Relaxed structures: Ge3Sn3N8

One point defect at a time was put into Ge3Sn3N8: N vacancy (site 2 of 4); N vacancy (site 3 of 4); H interstitial. The perfect cell has 28 atoms. Its lattice was held, and the atoms relaxed.

A neutral N vacancy (site 2 of 4) in Ge3Sn3N8 (C2), 28-atom cell, spin-polarized, relaxed in PBEsol:
27
Lattice="4.905 0 4.9637 0 7.1788 0 -5.0729 0 5.1304" pbc="T T T"
N -1.108 6.966 1.178
N -1.266 3.882 1.362
Sn 0.697 3.663 1.867
Sn -0.687 7.125 3.176
N 1.266 0.236 3.61
N 3.398 5.303 3.757
N -1.52 1.677 3.869
N 0.997 3.359 3.888
N 3.617 1.735 3.959
N -3.929 7.018 3.988
N -1.317 5.463 4.224
Ge 1.776 1.761 4.47
Ge -3.17 5.413 4.562
Ge 4.886 0.764 4.977
Ge -0.09 4.313 5.078
Ge 2.97 5.408 5.518
Ge -2.082 1.778 5.621
N -3.905 1.898 6.046
N 1.167 5.337 6.023
N 1.324 1.618 6.248
N -1.21 3.327 6.252
N -3.524 5.394 6.351
Sn 0.456 7.056 6.934
Sn 2.351 2.851 7.514
Sn -2.36 6.67 7.485
Sn -0.863 3.557 8.293
N 1.103 3.865 8.748

A neutral N vacancy (site 3 of 4) in Ge3Sn3N8 (C2), 28-atom cell, spin-polarized, relaxed in PBEsol:
27
Lattice="4.905 0 4.9637 0 7.1788 0 -5.0729 0 5.1304" pbc="T T T"
N -1.123 6.999 1.184
N -1.125 3.85 1.367
Sn 0.806 3.503 2.085
Sn -0.787 7.153 3.221
N 1.17 0.201 3.755
N -1.495 1.784 3.821
N 3.275 5.185 3.768
N 3.67 1.736 3.954
N -1.431 5.441 4.139
Ge 1.843 1.8 4.356
Ge -3.249 5.388 4.582
Ge -0.14 4.39 5.032
Ge -5.061 0.77 5.141
Ge -1.989 1.834 5.598
Ge 3.063 5.378 5.57
N -3.798 1.748 6.103
N 1.368 1.811 6.135
N 1.216 5.328 6.052
N -1.248 3.43 6.241
N -1.304 0.288 6.346
N -3.664 5.302 6.361
Sn 0.654 0.002 6.809
Sn 2.382 2.977 7.476
Sn -2.6 6.522 7.579
Sn -0.831 3.529 8.26
N 1.095 3.815 8.782
N 0.86 6.949 8.878

A neutral H interstitial in Ge3Sn3N8 (C2), 28-atom cell, relaxed in PBEsol:
29
Lattice="4.905 0 4.9637 0 7.1788 0 -5.0729 0 5.1304" pbc="T T T"
Sn 0.725 3.561 1.762
Sn 2.422 6.606 2.487
Sn -0.85 7.058 3.225
N 3.396 5.334 3.737
N 1.089 0.209 3.82
N -1.538 1.8 3.827
H -0.594 2.294 3.842
N 0.86 3.272 3.839
N 3.597 1.666 3.934
N -1.405 5.233 4.037
Ge 1.803 1.777 4.507
Ge -3.215 5.4 4.583
Ge 4.888 0.704 4.956
Ge -0.115 4.324 5.083
Ge 3.002 5.392 5.507
Ge -2.013 1.794 5.664
N -3.817 1.685 6.141
N 1.19 5.242 6.087
N 3.724 6.983 6.148
N 3.666 3.802 6.181
N -1.328 0.198 6.27
N 1.335 1.768 6.268
N -1.25 3.379 6.262
N -3.677 5.393 6.344
Sn 0.632 7.124 6.841
Sn 2.281 3.089 7.479
Sn -0.93 3.531 8.311
N 1.016 3.802 8.891
N 0.999 7.007 8.885
